Relaxed structures: MgO

The crystal structure of MgO was changed from rocksalt to zinc blende, R-3m or Pm-3m. The composition was held, and the atoms and the lattice relaxed within each structure's symmetry.

MgO (Fm-3m), relaxed in BLYP (VASP):
{"group": "Fm-3m", "cell": {"a": 4.268}, "sites": [["Mg", "4a", 0, 0, 0], ["O", "4b", 0, 0, 0.5]]}

MgO (F-43m), relaxed in r2SCAN (our DFT code):
{"group": "F-43m", "cell": {"a": 4.564}, "sites": [["Mg", "4a", 0, 0, 0], ["O", "4d", 0.25, 0.25, 0.75]]}

MgO (F-43m), relaxed in BLYP (VASP):
{"group": "F-43m", "cell": {"a": 4.629}, "sites": [["Mg", "4a", 0, 0, 0], ["O", "4d", 0.25, 0.25, 0.75]]}

MgO (R-3m), relaxed in r2SCAN (our DFT code):
{"group": "R-3m", "cell": {"a": 2.961, "c": 59.242}, "sites": [["Mg", "3a", 0, 0, 0], ["Mg", "3b", 0, 0, 0.5], ["Mg", "6c", 0, 0, 0.0846], ["Mg", "6c", 0, 0, 0.2077], ["Mg", "6c", 0, 0, 0.3756], ["O", "6c", 0, 0, 0.1462], ["O", "6c", 0, 0, 0.2692], ["O", "6c", 0, 0, 0.3129], ["O", "6c", 0, 0, 0.4385]]}

MgO (R-3m), relaxed in BLYP (VASP):
{"group": "R-3m", "cell": {"a": 3.006, "c": 60.11}, "sites": [["Mg", "3a", 0, 0, 0], ["Mg", "3b", 0, 0, 0.5], ["Mg", "6c", 0, 0, 0.0846], ["Mg", "6c", 0, 0, 0.2077], ["Mg", "6c", 0, 0, 0.3756], ["O", "6c", 0, 0, 0.1461], ["O", "6c", 0, 0, 0.2692], ["O", "6c", 0, 0, 0.3129], ["O", "6c", 0, 0, 0.4384]]}

MgO (Pm-3m), unstable to distortion according to a learned potential, relaxed in r2SCAN (our DFT code):
{"group": "Pm-3m", "cell": {"a": 2.623}, "sites": [["Mg", "1a", 0, 0, 0], ["O", "1b", 0.5, 0.5, 0.5]]}

MgO (Pm-3m), unstable to distortion according to a learned potential, relaxed in BLYP (VASP):
{"group": "Pm-3m", "cell": {"a": 2.668}, "sites": [["Mg", "1a", 0, 0, 0], ["O", "1b", 0.5, 0.5, 0.5]]}
